Monoclinic CdHgSb4S8 from first principles

This crystal was built from HgBi2S4 (C2/m) by replacing Bi by Sb, then replacing 50% of the Hg by Cd in an ordered pattern.

Method
Structure relaxed by r2SCAN+D3(BJ) in our DFT code. Also run on that structure: G0W0@r2SCAN (VASP).

Computing times, on virtual CPUs of a shared AMD EPYC server
Method | k-points | One run
r2SCAN+D3(BJ) (our DFT code) | 7×7×7 | 2 min on 2 CPUs
r2SCAN+rVV10 (our DFT code) | 7×7×7 | 75 s on 4 CPUs
DD-PBE0 (our DFT code) | 4×4×4 | 67 s on 4 CPUs
HSE06+D3(BJ) (our DFT code) | 4×4×4 | 79 s on 4 CPUs
G0W0@r2SCAN (VASP) | 3×3×3 | not given
One run is the wall time to compute the 14-atom cell from scratch, at fixed geometry with those k-points, plus any analysis of its bands, orbitals and charges, which differs between methods. One run of DD-PBE0 (our DFT code) leaves out the run for its permittivity. Semilocal runs correct the energies, forces and stresses of HSE06+D3(BJ) (our DFT code) for a coarse k-mesh, and a single run's time leaves them out.

The G0W0@r2SCAN k-mesh misses a band edge, which was reached by a step of 0.44 eV along the r2SCAN+D3(BJ) bands. Spin-orbit coupling is left out of the properties listed below, though the crystal holds Hg and Sb. The formation energy's elemental references include the S8 molecule.

Structure
{"space_group": "C2/m (No. 12)", "abc_angstrom": [13.816, 3.917, 14.116], "angles": [90, 115.97, 90], "sites": [["S", "4i", 0.0081, 0, 0.8243], ["S", "4i", 0.1548, 0, 0.6652], ["S", "4i", 0.6688, 0, 0.0497], ["S", "4i", 0.3671, 0, 0.5603], ["Cd", "2a", 0, 0, 0], ["Hg", "2c", 0, 0, 0.5], ["Sb", "4i", 0.2304, 0, 0.3731], ["Sb", "4i", 0.3517, 0, 0.133]]}

Properties
Property | Method and value
Band gap (eV) | r2SCAN+D3(BJ) gives 1.06, G0W0@r2SCAN gives 1.50
Formation energy (eV/atom) | r2SCAN+D3(BJ) gives −0.423
Volume per atom (Å³) | r2SCAN+D3(BJ) gives 24.53

In r2SCAN+D3(BJ) the gap is direct; the valence edge is mainly S p. BEEF-vdW in the program VASP disagrees on the volume per atom, giving 26.66 Å³. Local-orbital vdW-DF-C09 in the program SIESTA disagrees on the band gap, giving 0.65 eV.

Stability
At 0 K, r2SCAN+D3(BJ) finds no imaginary vibration at the zone centre, though rVV10 in our DFT code finds a vibration that is very soft or unstable. Its r2SCAN+D3(BJ) energy of mixing from HgSb2S4 and CdSb2S4 in the C2/m structure is +12 meV/atom.